Relaxed structures: Fe3Ir

In Fe3Ir, every Fe atom was replaced by Cr, Co, Ni or Ru. Each began in the structure of Fe3Ir, and the atoms and the lattice relaxed within its symmetry.

Fe3Ir (Immm), spin-polarized, relaxed in PBEsol (VASP):
{"group": "Immm", "cell": {"a": 2.852, "b": 4.139, "c": 8.201}, "sites": [["Fe", "2a", 0, 0, 0], ["Fe", "4j", 0, 0.5, 0.2574], ["Ir", "2c", 0, 0, 0.5]]}

Cr3Ir (Immm), unstable to distortion according to a learned potential, relaxed in r2SCAN (VASP):
{"group": "Immm", "cell": {"a": 2.858, "b": 4.177, "c": 8.116}, "sites": [["Cr", "2a", 0, 0, 0], ["Cr", "4j", 0, 0.5, 0.2677], ["Ir", "2c", 0, 0, 0.5]]}

Co3Ir (Immm), spin-polarized, unstable to distortion according to a learned potential, relaxed in r2SCAN (VASP):
{"group": "Immm", "cell": {"a": 2.854, "b": 4.147, "c": 8.221}, "sites": [["Co", "2a", 0, 0, 0], ["Co", "4j", 0, 0.5, 0.2601], ["Ir", "2c", 0, 0, 0.5]]}

Co3Ir (Immm), spin-polarized, unstable to distortion according to a learned potential, relaxed in PBEsol (VASP):
{"group": "Immm", "cell": {"a": 2.676, "b": 4.187, "c": 8.3}, "sites": [["Co", "2a", 0, 0, 0], ["Co", "4j", 0, 0.5, 0.2625], ["Ir", "2c", 0, 0, 0.5]]}

Ni3Ir (Immm), unstable to distortion according to a learned potential, relaxed in PBEsol (VASP):
{"group": "Immm", "cell": {"a": 2.656, "b": 4.177, "c": 8.251}, "sites": [["Ir", "2c", 0, 0, 0.5], ["Ni", "2a", 0, 0, 0], ["Ni", "4j", 0, 0.5, 0.2565]]}

Ru3Ir (Immm), unstable to distortion according to a learned potential, relaxed in r2SCAN (VASP):
{"group": "Immm", "cell": {"a": 2.695, "b": 4.51, "c": 9.434}, "sites": [["Ir", "2c", 0, 0, 0.5], ["Ru", "2a", 0, 0, 0], ["Ru", "4j", 0, 0.5, 0.2716]]}

Ru3Ir (Immm), unstable to distortion according to a learned potential, relaxed in PBEsol (VASP):
{"group": "Immm", "cell": {"a": 2.681, "b": 4.499, "c": 9.329}, "sites": [["Ir", "2c", 0, 0, 0.5], ["Ru", "2a", 0, 0, 0], ["Ru", "4j", 0, 0.5, 0.2698]]}

Ru3Ir (Immm), held on the lattice of Fe3Ir, relaxed in r2SCAN (VASP):
{"group": "Immm", "cell": {"a": 2.919, "b": 4.172, "c": 8.337}, "sites": [["Ir", "2c", 0, 0, 0.5], ["Ru", "2a", 0, 0, 0], ["Ru", "4j", 0, 0.5, 0.2523]]}

Ru3Ir (Immm), held on the lattice of Fe3Ir, relaxed in PBEsol (VASP):
{"group": "Immm", "cell": {"a": 2.852, "b": 4.139, "c": 8.201}, "sites": [["Ir", "2c", 0, 0, 0.5], ["Ru", "2a", 0, 0, 0], ["Ru", "4j", 0, 0.5, 0.2528]]}
